Crystal record: Au2Nb2SeS5 (Cm)

Au2Nb2SeS5 was built from AgNbSe3 (Cmcm) by replacing 83.3% of the Se by S in an ordered pattern, then replacing Ag by Au.

We optimised the atoms and lattice with plane-wave r2SCAN in VASP, keeping the symmetry. For comparison we relaxed it with PBEsol (VASP) and the machine-learned potential SevenNet-0.

Computing times, on virtual CPUs of a shared Intel Xeon server
Method | k-points | One run
r2SCAN (VASP) | 10×10×5 | not given
r2SCAN (GPAW) | 10×10×5 | 15 min on 8 CPUs
PBEsol (VASP) | 10×10×5 | not given
LAK (VASP) | 10×10×5 | not given
MS-B86bl (VASP) | 10×10×5 | not given
SevenNet-0 | n/a | under 1 s on 1 CPU
One run is the wall time to compute the 10-atom cell from scratch, at fixed geometry with those k-points, plus any analysis of its bands, orbitals and charges, which differs between methods.

The formation energy's elemental references include the S8 molecule. The density of states is a broadened average over interpolated bands, and can be 20% or more from the value at the Fermi level itself.

The crystal is monoclinic (Cm). Its primitive cell in fractional coordinates:
a, b, c = 3.423, 7.368, 7.743 Å; α, β, γ = 89.64°, 90°, 76.57°
S 0.0944 0.8111 0.7479
S 0.9041 0.1917 0.2441
S 0.6799 0.6401 0.4313
S 0.3193 0.3613 0.9318
S 0.6729 0.6543 0.0775
Se 0.3325 0.335 0.5763
Nb 0.7313 0.5373 0.7582
Nb 0.2645 0.471 0.2487
Au 0.9976 0.0048 0.9935
Au 0.0033 0.9933 0.4906

Formation energy (eV/atom): r2SCAN gives −0.715, PBEsol gives −0.667, SevenNet-0 gives −0.507
Volume per atom (Å³): r2SCAN gives 18.99, PBEsol gives 18.21, SevenNet-0 gives 18.99
Density of states at E_F (states/eV per atom): r2SCAN gives 0.04, PBEsol gives 0.07

It has no band gap in r2SCAN, and the states at the Fermi level are mainly Nb d and S p.

At 0 K, SevenNet-0 finds it unstable, with imaginary vibration at the zone centre (down to 38i cm⁻¹).